Relaxed structures: Fe3Ga

A uniaxial stress strained Fe3Ga along [0001]. Positive strain is tensile. The atoms and the rest of the lattice relaxed, so that the only stress is the imposed one.

Fe3Ga (P63/mmc), spin-polarized, relaxed in LDA (Quantum ESPRESSO):
{"group": "P6_3/mmc", "cell": {"a": 5.027, "c": 4.051}, "sites": [["Fe", "6h", 0.16, 0.32, 0.75], ["Ga", "2c", "1/3", "2/3", 0.25]]}

Fe3Ga (P63/mmc), -2% uniaxial strain along [0001], spin-polarized, relaxed in PBEsol (VASP):
{"group": "P6_3/mmc", "cell": {"a": 5.117, "c": 4.03}, "sites": [["Fe", "6h", 0.1594, 0.3189, 0.75], ["Ga", "2c", "1/3", "2/3", 0.25]]}

Fe3Ga (P63/mmc), -2% uniaxial strain along [0001], spin-polarized, relaxed in LDA (Quantum ESPRESSO):
{"group": "P6_3/mmc", "cell": {"a": 5.056, "c": 3.97}, "sites": [["Fe", "6h", 0.1596, 0.3192, 0.75], ["Ga", "2c", "1/3", "2/3", 0.25]]}

Fe3Ga (P63/mmc), -1% uniaxial strain along [0001], spin-polarized, relaxed in PBEsol (VASP):
{"group": "P6_3/mmc", "cell": {"a": 5.105, "c": 4.072}, "sites": [["Fe", "6h", 0.1597, 0.3193, 0.75], ["Ga", "2c", "1/3", "2/3", 0.25]]}

Fe3Ga (P63/mmc), -1% uniaxial strain along [0001], spin-polarized, relaxed in LDA (Quantum ESPRESSO):
{"group": "P6_3/mmc", "cell": {"a": 5.041, "c": 4.011}, "sites": [["Fe", "6h", 0.1598, 0.3196, 0.75], ["Ga", "2c", "1/3", "2/3", 0.25]]}

Fe3Ga (P63/mmc), +1% uniaxial strain along [0001], spin-polarized, relaxed in PBEsol (VASP):
{"group": "P6_3/mmc", "cell": {"a": 5.084, "c": 4.154}, "sites": [["Fe", "6h", 0.16, 0.32, 0.75], ["Ga", "2c", "1/3", "2/3", 0.25]]}

Fe3Ga (P63/mmc), +1% uniaxial strain along [0001], spin-polarized, relaxed in LDA (Quantum ESPRESSO):
{"group": "P6_3/mmc", "cell": {"a": 5.014, "c": 4.092}, "sites": [["Fe", "6h", 0.1602, 0.3204, 0.75], ["Ga", "2c", "1/3", "2/3", 0.25]]}

Fe3Ga (P63/mmc), +2% uniaxial strain along [0001], spin-polarized, relaxed in PBEsol (VASP):
{"group": "P6_3/mmc", "cell": {"a": 5.074, "c": 4.195}, "sites": [["Fe", "6h", 0.1601, 0.3201, 0.75], ["Ga", "2c", "1/3", "2/3", 0.25]]}

Fe3Ga (P63/mmc), +2% uniaxial strain along [0001], spin-polarized, relaxed in LDA (Quantum ESPRESSO):
{"group": "P6_3/mmc", "cell": {"a": 5.002, "c": 4.132}, "sites": [["Fe", "6h", 0.1604, 0.3207, 0.75], ["Ga", "2c", "1/3", "2/3", 0.25]]}

Fe3Ga (P63/mmc), +2% uniaxial strain along [0001], other dimensions held, spin-polarized, relaxed in PBEsol (VASP):
{"group": "P6_3/mmc", "cell": {"a": 5.094, "c": 4.195}, "sites": [["Fe", "6h", 0.1599, 0.3197, 0.75], ["Ga", "2c", "1/3", "2/3", 0.25]]}

Fe3Ga (P63/mmc), +2% uniaxial strain along [0001], other dimensions held, spin-polarized, relaxed in LDA (Quantum ESPRESSO):
{"group": "P6_3/mmc", "cell": {"a": 5.027, "c": 4.132}, "sites": [["Fe", "6h", 0.1601, 0.3201, 0.75], ["Ga", "2c", "1/3", "2/3", 0.25]]}
